Relaxed structures: WTe2

In a sheet of WTe2, one W atom in 12 was replaced by Nb, Mo or Re. All runs used one cell of 36 atoms, in which the atoms and the in-plane lattice relaxed.

Nb substituting for W in a sheet of WTe2, 1 in 12, relaxed in PBEsol (GPAW):
36
Lattice="10.49 -6.0564 0 0 12.1128 0 0 0 16.6468" pbc="T T F"
Te 3.505 -2.024 6.511
Te 7.003 -2.024 6.525
Te 1.776 0.994 6.489
Te 5.254 1.004 6.511
Te 8.742 1.019 6.511
Te 3.487 4.032 6.525
Te 6.985 4.033 6.511
Te 0 4.069 6.489
Te 8.714 7.05 6.489
Te 1.748 7.076 6.511
Te 5.236 7.061 6.511
Te 0 10.105 6.525
W 1.77 -1.013 8.323
W 5.247 -1.011 8.323
W 8.75 -0.989 8.323
Nb 0 2.019 8.323
W 3.51 2.002 8.323
W 6.993 2.019 8.323
W 5.243 5.046 8.323
W 8.72 5.044 8.323
W 1.74 5.067 8.323
W 0 8.078 8.323
W 3.497 8.075 8.323
W 6.98 8.058 8.323
Te 3.505 -2.024 10.136
Te 7.003 -2.024 10.122
Te 5.254 1.004 10.136
Te 8.742 1.019 10.136
Te 3.487 4.032 10.122
Te 6.985 4.033 10.136
Te 1.748 7.076 10.136
Te 5.236 7.061 10.136
Te 0 10.105 10.122
Te 1.776 0.994 10.157
Te 0 4.069 10.157
Te 8.714 7.05 10.157

Mo substituting for W in a sheet of WTe2, 1 in 12, relaxed in PBEsol (GPAW):
36
Lattice="10.4639 -6.0414 0 0 12.0827 0 0 0 16.6468" pbc="T T F"
Te 8.725 -5.032 6.515
Te 3.489 -2.013 6.512
Te 6.978 -2.015 6.514
Te 1.739 1.01 6.515
Te 5.232 1.006 6.512
Te 8.721 1.008 6.512
Te 0 4.022 6.515
Te 3.486 4.027 6.514
Te 6.975 4.028 6.512
Te 1.743 7.049 6.512
Te 5.232 7.047 6.512
Te 0 10.071 6.514
W 1.745 -1.004 8.323
W 5.233 -1.008 8.323
W 8.723 -1.007 8.323
Mo 0 2.014 8.323
W 3.486 2.011 8.323
W 6.976 2.014 8.323
W 1.741 5.034 8.323
W 5.231 5.034 8.323
W 8.719 5.038 8.323
W 0 8.057 8.323
W 3.488 8.055 8.323
W 6.978 8.052 8.323
Te 8.725 -5.032 10.132
Te 3.489 -2.013 10.134
Te 6.978 -2.015 10.133
Te 1.739 1.01 10.132
Te 5.232 1.006 10.134
Te 8.721 1.008 10.134
Te 0 4.022 10.132
Te 3.486 4.027 10.133
Te 6.975 4.028 10.134
Te 1.743 7.049 10.134
Te 5.232 7.047 10.134
Te 0 10.071 10.133

Re substituting for W in a sheet of WTe2, 1 in 12, relaxed in PBEsol (GPAW):
36
Lattice="10.4873 -6.0549 0 0 12.1097 0 0 0 16.6468" pbc="T T F"
Te 3.501 -2.016 6.526
Te 6.984 -2.014 6.469
Te 5.244 1.004 6.526
Te 8.744 1.012 6.526
Te 3.503 4.041 6.469
Te 6.987 4.039 6.526
Te 1.743 7.067 6.526
Te 5.243 7.058 6.526
Te 0 10.083 6.469
Te 8.743 -5.044 6.568
Te 1.745 1.011 6.568
Te 0 4.033 6.568
W 6.968 -3.975 8.323
W 5.282 -1.032 8.323
W 8.675 -1.019 8.323
Re 0 2.018 8.323
W 6.992 2.018 8.323
W 3.519 2.08 8.323
W 1.813 5.036 8.323
W 5.205 5.023 8.323
W 8.781 4.995 8.323
W 0 8.118 8.323
W 3.496 8.073 8.323
W 1.707 11.049 8.323
Te 8.743 -5.044 10.078
Te 3.501 -2.016 10.12
Te 1.745 1.011 10.078
Te 5.244 1.004 10.12
Te 8.744 1.012 10.12
Te 0 4.033 10.078
Te 6.987 4.039 10.12
Te 1.743 7.067 10.12
Te 5.243 7.058 10.12
Te 6.984 -2.014 10.178
Te 3.503 4.041 10.178
Te 0 10.083 10.178
